Relaxed structures: Ti3WGe3Si5

In Ti3WGe3Si5, every Ti atom was replaced by Zr or Hf. Each began in the structure of Ti3WGe3Si5, and the atoms and the lattice relaxed within its symmetry.

Ti3WGe3Si5 (P2), relaxed in PBE (VASP):
{"group": "P2", "cell": {"a": 4.841, "b": 8.404, "c": 4.962, "beta": 119.14}, "sites": [["Ge", "1a", 0, 0.1586, 0], ["Ge", "1b", 0, 0.5889, 0.5], ["Ge", "1d", 0.5, 0.0811, 0.5], ["Si", "1a", 0, 0.835, 0], ["Si", "1b", 0, 0.9107, 0.5], ["Si", "1c", 0.5, 0.3534, 0], ["Si", "1c", 0.5, 0.663, 0], ["Si", "1d", 0.5, 0.4107, 0.5], ["Ti", "1a", 0, 0.4998, 0], ["Ti", "1c", 0.5, 0.9951, 0], ["Ti", "1d", 0.5, 0.7501, 0.5], ["W", "1b", 0, 0.2538, 0.5]]}

Hf3WGe3Si5 (P2), relaxed in PBE (VASP):
{"group": "P2", "cell": {"a": 5.025, "b": 8.637, "c": 5.116, "beta": 119.34}, "sites": [["Ge", "1a", 0, 0.1577, 0], ["Ge", "1b", 0, 0.5896, 0.5], ["Ge", "1d", 0.5, 0.0919, 0.5], ["Hf", "1a", 0, 0.4984, 0], ["Hf", "1c", 0.5, 0.997, 0], ["Hf", "1d", 0.5, 0.7503, 0.5], ["Si", "1a", 0, 0.8437, 0], ["Si", "1b", 0, 0.9111, 0.5], ["Si", "1c", 0.5, 0.3508, 0], ["Si", "1c", 0.5, 0.6531, 0], ["Si", "1d", 0.5, 0.4024, 0.5], ["W", "1b", 0, 0.254, 0.5]]}

Hf3WGe3Si5 (P2), held on the lattice of Ti3WGe3Si5, relaxed in r2SCAN (VASP):
{"group": "P2", "cell": {"a": 4.809, "b": 8.371, "c": 4.93, "beta": 119.12}, "sites": [["Ge", "1a", 0, 0.1573, 0], ["Ge", "1b", 0, 0.5901, 0.5], ["Ge", "1d", 0.5, 0.0915, 0.5], ["Hf", "1a", 0, 0.4985, 0], ["Hf", "1c", 0.5, 0.998, 0], ["Hf", "1d", 0.5, 0.7506, 0.5], ["Si", "1a", 0, 0.8429, 0], ["Si", "1b", 0, 0.9091, 0.5], ["Si", "1c", 0.5, 0.3509, 0], ["Si", "1c", 0.5, 0.6548, 0], ["Si", "1d", 0.5, 0.4031, 0.5], ["W", "1b", 0, 0.2532, 0.5]]}

Hf3WGe3Si5 (P2), held on the lattice of Ti3WGe3Si5, relaxed in PBE (VASP):
{"group": "P2", "cell": {"a": 4.841, "b": 8.404, "c": 4.962, "beta": 119.14}, "sites": [["Ge", "1a", 0, 0.1579, 0], ["Ge", "1b", 0, 0.5899, 0.5], ["Ge", "1d", 0.5, 0.091, 0.5], ["Hf", "1a", 0, 0.4985, 0], ["Hf", "1c", 0.5, 0.9976, 0], ["Hf", "1d", 0.5, 0.7504, 0.5], ["Si", "1a", 0, 0.842, 0], ["Si", "1b", 0, 0.91, 0.5], ["Si", "1c", 0.5, 0.3499, 0], ["Si", "1c", 0.5, 0.6554, 0], ["Si", "1d", 0.5, 0.4039, 0.5], ["W", "1b", 0, 0.2534, 0.5]]}
